Relaxed structures: Ta3Mo4

Films of Ta3Mo4 with (0001) faces were cut to different thicknesses. Each has the bulk's composition, and bare surfaces. Indices refer to the conventional cell of the ordered crystal (R-3m). On the cubic axes of the simpler crystal in which Mo and Ta aren't told apart, (0001) is of the type {111}. The in-plane lattice was held at the bulk's, and all atoms relaxed.

Ta3Mo4 (R-3m), relaxed in PBEsol:
{"group": "R-3m", "cell": {"a": 4.484, "c": 19.536}, "sites": [["Mo", "6c", 0, 0, 0.1461], ["Mo", "6c", 0, 0, 0.284], ["Ta", "3a", 0, 0, 0], ["Ta", "6c", 0, 0, 0.4266]]}

The (0001) surface of Ta3Mo4 (R-3m), 6.5 Å film, relaxed in r2SCAN:
7
Lattice="4.5092 0 0 -2.2546 3.9051 0 0 0 18.7092" pbc="T T F"
Mo 2.255 1.302 6.749
Ta 0 2.603 7.583
Mo 0 0 8.385
Ta 2.255 1.302 9.355
Mo 0 2.603 10.324
Ta 0 0 11.126
Mo 2.255 1.302 11.96

The (0001) surface of Ta3Mo4 (R-3m), 6.5 Å film, relaxed in PBEsol:
7
Lattice="4.4836 0 0 -2.2418 3.8829 0 0 0 18.7092" pbc="T T F"
Mo 2.242 1.294 6.78
Ta 0 2.589 7.578
Mo 0 0 8.386
Ta 2.242 1.294 9.355
Mo 0 2.589 10.323
Ta 0 0 11.131
Mo 2.242 1.294 11.93

The (0001) surface of Ta3Mo4 (R-3m), 13.0 Å film, relaxed in r2SCAN:
14
Lattice="4.5092 0 0 -2.2546 3.9051 0 0 0 25.2207" pbc="T T F"
Mo 2.255 1.302 6.8
Ta 0 2.603 7.579
Mo 0 0 8.322
Ta 2.255 1.302 9.36
Mo 0 2.603 10.296
Ta 0 0 11.178
Mo 2.255 1.302 12.202
Mo 0 2.603 13.019
Ta 0 0 14.042
Mo 2.255 1.302 14.924
Ta 0 2.603 15.861
Mo 0 0 16.899
Ta 2.255 1.302 17.642
Mo 0 2.603 18.42

The (0001) surface of Ta3Mo4 (R-3m), 13.0 Å film, relaxed in PBEsol:
14
Lattice="4.4836 0 0 -2.2418 3.8829 0 0 0 25.2207" pbc="T T F"
Mo 2.242 1.294 6.847
Ta 0 2.589 7.606
Mo 0 0 8.354
Ta 2.242 1.294 9.392
Mo 0 2.589 10.314
Ta 0 0 11.192
Mo 2.242 1.294 12.198
Mo 0 2.589 13.022
Ta 0 0 14.029
Mo 2.242 1.294 14.907
Ta 0 2.589 15.829
Mo 0 0 16.867
Ta 2.242 1.294 17.615
Mo 0 2.589 18.374

The (0001) surface of Ta3Mo4 (R-3m), 19.5 Å film, relaxed in r2SCAN:
21
Lattice="4.5092 0 0 -2.2546 3.9051 0 0 0 31.7321" pbc="T T F"
Mo 2.255 1.302 6.772
Ta 0 2.603 7.553
Mo 0 0 8.298
Ta 2.255 1.302 9.332
Mo 0 2.603 10.267
Ta 0 0 11.147
Mo 2.255 1.302 12.188
Mo 0 2.603 12.994
Ta 0 0 14.031
Mo 2.255 1.302 14.893
Ta 0 2.603 15.866
Mo 0 0 16.839
Ta 2.255 1.302 17.701
Mo 0 2.603 18.738
Mo 0 0 19.544
Ta 2.255 1.302 20.585
Mo 0 2.603 21.465
Ta 0 0 22.4
Mo 2.255 1.302 23.434
Ta 0 2.603 24.179
Mo 0 0 24.96

The (0001) surface of Ta3Mo4 (R-3m), 19.5 Å film, relaxed in PBEsol:
21
Lattice="4.4836 0 0 -2.2418 3.8829 0 0 0 31.7321" pbc="T T F"
Mo 2.242 1.294 6.852
Ta 0 2.589 7.608
Mo 0 0 8.361
Ta 2.242 1.294 9.393
Mo 0 2.589 10.315
Ta 0 0 11.188
Mo 2.242 1.294 12.212
Mo 0 2.589 13.025
Ta 0 0 14.04
Mo 2.242 1.294 14.902
Ta 0 2.589 15.866
Mo 0 0 16.83
Ta 2.242 1.294 17.692
Mo 0 2.589 18.707
Mo 0 0 19.52
Ta 2.242 1.294 20.544
Mo 0 2.589 21.417
Ta 0 0 22.339
Mo 2.242 1.294 23.371
Ta 0 2.589 24.124
Mo 0 0 24.88
